Lu2Ni2Ga (Immm)

Lu2Ni2Ga was derived from Y2Ni2Ga (Immm) by replacing Y by Lu.

The geometry is from PBEsol (VASP, 500 eV cutoff) under symmetry constraints. Single-point runs followed with the hybrid HSE06 (our DFT code) and MVS (VASP). Values from the machine-learned potential SevenNet-l3i5 follow a separate relaxation.

Computing times, on virtual CPUs of a shared AMD EPYC server
Method | k-points | One run
PBEsol (VASP) | 11×11×11 | not given
MVS (VASP) | 11×11×11 | not given
r2SCAN (our DFT code) | 11×11×11 | 1.7 min on 1 CPU
HSE06 (our DFT code) | 9×9×9 | 4.2 min on 8 CPUs
HISS (our DFT code) | 9×9×9 | 4.6 min on 8 CPUs
SevenNet-l3i5 | n/a | under 1 s on 1 CPU
One run is the wall time to compute the 5-atom cell from scratch, at fixed geometry with those k-points, plus any analysis of its bands, orbitals and charges, which differs between methods.

The properties listed below are for a state with no moment on Ni. HSE06 tends to make a metal's bands too wide and its moments too large, so a GGA is often nearer to measurement. MVS is the meta-GGA “made very simple”, a forerunner of SCAN. The density of states is a broadened average over interpolated bands, and can be 20% or more from the value at the Fermi level itself.

The crystal is orthorhombic (Immm). Its primitive cell in fractional coordinates:
a, b, c = 5.182, 5.182, 5.182 Å; α, β, γ = 133.71°, 119.7°, 79.25°
Ni 0.2685 0 0.2685
Ni 0.7315 0 0.7315
Ga 0 0.5 0.5
Lu 0.2984 0.2984 0
Lu 0.7016 0.7016 0

Formation energy (eV/atom): PBEsol gives −0.609, SevenNet-l3i5 gives −0.628
Volume per atom (Å³): PBEsol gives 16.93, SevenNet-l3i5 gives 17.67
Bulk modulus (GPa): SevenNet-l3i5 gives 102
Density of states at E_F (states/eV per atom): PBEsol gives 0.62, HSE06 gives 0.39, MVS gives 0.53
Shear modulus (GPa): SevenNet-l3i5 gives 27
Debye temperature from elasticity (K): SevenNet-l3i5 gives 212
Highest phonon at Γ (cm⁻¹): SevenNet-l3i5 gives 212

It has no band gap in PBEsol, and the states at the Fermi level are mainly Ni d and Lu d. It has none in HSE06 or HISS either. r2SCAN in our DFT code disagrees on the shear modulus, giving 44 GPa.

At 0 K, PBEsol in our DFT code finds no imaginary vibration at the zone centre.